Ba2HfCrO6 (I4/mmm)

The starting structure is that of Sr2ZrMnO6 (Fm-3m), with Mn replaced by Cr, Zr replaced by Hf, and Sr replaced by Ba.

VASP relaxed the atoms and the lattice in PBE+U, with PBE PAW potentials (O, Cr_pv, Ba_sv_GW, Hf_pv), a 520 eV cutoff, Gaussian smearing of 0.05 eV, U = 3.7 eV on Cr d and 4×4×3 k-points along the computed cell's own vectors. r2SCAN was run once at that geometry, with no U, from the same starting spins. Its potential for Cr has the 3p shell in the core. The spins are collinear and spin–orbit coupling is left out, so no moment has an orbital part. An atom's moment is the part within a sphere round it, so the atoms' moments needn't add up to the cell's. In a test, such moments on V to Ni lay typically 0.2 to 0.4 μB from measured ordered moments. In a test, a search of spin orders like the one below ended with antiparallel spins for three in four known antiferromagnets, and with parallel ones for seven in eight ferromagnets.

Computing times, on virtual CPUs of a shared Intel Xeon server
Method | k-points | Work | Runs | Total CPU time
PBE+U (VASP) | 4×4×3 | 1 cell of 20 atoms, relaxed | 11 | 3 h
r2SCAN (VASP) | 4×4×3 | 1 cell of 20 atoms, fixed geometry | 1 | 36 min
A total includes any relaxation, mostly from another method's geometry, and further runs for band edges, spin states, other properties or references, whose cells and meshes can differ.

The PBE+U formation energy is against the pure elements, each relaxed by the same method but with no U on Cr. It includes the fitted corrections of Wang et al. (2021) that the Materials Project uses: −0.687 eV for each O and −1.999 eV for each Cr. In a test on known compounds, such values lay typically 0.05 eV per atom from measured enthalpies, and over 0.18 in one case of ten. It doesn't show whether the crystal is stable against other compounds.

Property | Method and value
Net spin moment of the 20-atom cell | PBE+U gives 0.00 μB, r2SCAN gives 0.00 μB
Formation energy | PBE+U gives −3.183 eV/atom
Volume | PBE+U gives 13.51 Å³ per atom

In PBE+U the state given has antiparallel spins that cancel, and a gap at the computed k-points. Its spins started with sizes of 4 μB on Cr. The cell was doubled to hold this order. The crystal was first relaxed from a start with parallel spins, and two other patterns of signs were then tried at that geometry. The lower lay 126 meV per atom of Cr below the first state, so it was relaxed in its turn and is the one given. The first had parallel spins, with a net moment of 4.00 μB for this cell. An order that wasn't tried may lie lower. The relaxation kept the symmetry of the atoms and their starting spins. Any distortions of under 0.02 Å were then averaged out. The crystal started in the space group Fm-3m and ended in I4/mmm. That change may belong to this one state at 0 K, and need not be seen in a sample.

The crystal is tetragonal (I4/mmm). Its 20-atom cell in extended XYZ format, in Å:
20
Lattice="0 4.0467 -4.0467 0 -4.0467 -4.0467 -8.2507 0 0" pbc="T T T"
O -4.125 -1.946 -4.047
O -4.125 0 -5.992
O -2.044 0 0
O -4.125 1.946 -4.047
O -4.125 0 -2.101
O -6.206 0 0
O 0 2.101 -4.047
O 0 0 -1.946
O -6.17 0 -4.047
O 0 -2.101 -4.047
O 0 0 -6.148
O -2.081 0 -4.047
Cr 0 0 0
Cr -4.125 0 -4.047
Ba -2.063 -2.023 -2.023
Ba -6.188 -2.023 -2.023
Ba -6.188 2.023 -2.023
Ba -2.063 2.023 -2.023
Hf -4.125 0 0
Hf 0 0 -4.047

Spin moments in μB, in the same order of atoms:
PBE+U: 0.04 0.04 −0.01 0.04 0.04 −0.01 −0.04 −0.04 0.01 −0.04 −0.04 0.01 2.07 −2.07 0.00 0.00 0.00 0.00 0.00 0.00
r2SCAN: 0.04 0.04 0.00 0.04 0.04 0.00 −0.04 −0.04 0.00 −0.04 −0.04 0.00 2.04 −2.04 0.00 0.00 0.00 0.00 0.00 0.00